Computed properties of Ba2AuN (R3m)

This crystal was built from Ca2AuN (R3m) by replacing Ca by Ba.

Structure relaxed by r2SCAN in the program VASP. Also run on that structure: the hybrid HSE06 (VASP).

Computing times, on virtual CPUs of a shared Intel Xeon server
Method | k-points | One run
r2SCAN (VASP) | 9×9×9 | not given
r2SCAN (GPAW) | 9×9×9 | 9.2 min on 8 CPUs
LAK (VASP) | 9×9×9 | not given
mBEEF (VASP) | 9×9×9 | not given
HSE06 (VASP) | 8×8×8 | not given
DD-PBE0 (VASP) | 5×5×5 | not given
One run is the wall time to compute the 4-atom cell from scratch, at fixed geometry with those k-points, plus any analysis of its bands, orbitals and charges, which differs between methods. HSE06 (VASP) takes its exact exchange from every second k-point along each axis. One run of DD-PBE0 (VASP) leaves out the run for its permittivity.

A mobility here is the drift mobility that phonons alone allow, with no impurities, defects or alloy disorder; a Hall mobility can be 0.6 to 2 times that. It is from the Boltzmann equation at the r2SCAN geometry, with bands fitted to a separate HSE06 run and spin–orbit coupling added. The phonons and couplings are PBEsol's, as the program for them takes no meta-GGA. The phonons are adjusted to match the speeds of sound and zone-centre vibrations of r2SCAN (VASP), and PBEsol's permittivity is lowered by a rule tuned to measured ones. In tests with r2SCAN the mobility was 0.7 to 1.2 times the highest measured one for the purest crystals (Si, Ge, GaAs and InP). Across 33 crystals this ratio was typically 1.3, as it was with PBEsol, and between 0.8 and 5 in four cases out of five. A change of under about 10% can be numerical.

data_Ba2AuN
_symmetry_space_group_name_H-M 'R3m'
_symmetry_Int_Tables_number 160
_cell_length_a 4.045
_cell_length_b 4.045
_cell_length_c 23.772
_cell_angle_alpha 90
_cell_angle_beta 90
_cell_angle_gamma 120
loop_
_atom_site_label
_atom_site_fract_x
_atom_site_fract_y
_atom_site_fract_z
N1 0 0 0.6087
Ba1 0 0 0.0048
Ba2 0 0 0.2124
Au1 0 0 0.4417

Band gap (eV): r2SCAN gives 1.03, HSE06 gives 1.40
Formation energy (eV/atom): r2SCAN gives −0.710
Volume per atom (Å³): r2SCAN gives 28.07
Electron mobility at 300 K (mean over directions), in cm²/(V s): r2SCAN gives 117

In r2SCAN the gap is nearly direct.

At 0 K, r2SCAN finds no imaginary vibration at the zone centre, though the machine-learned potential PET-MAD-S 1.6 finds almost no stiffness against one strain.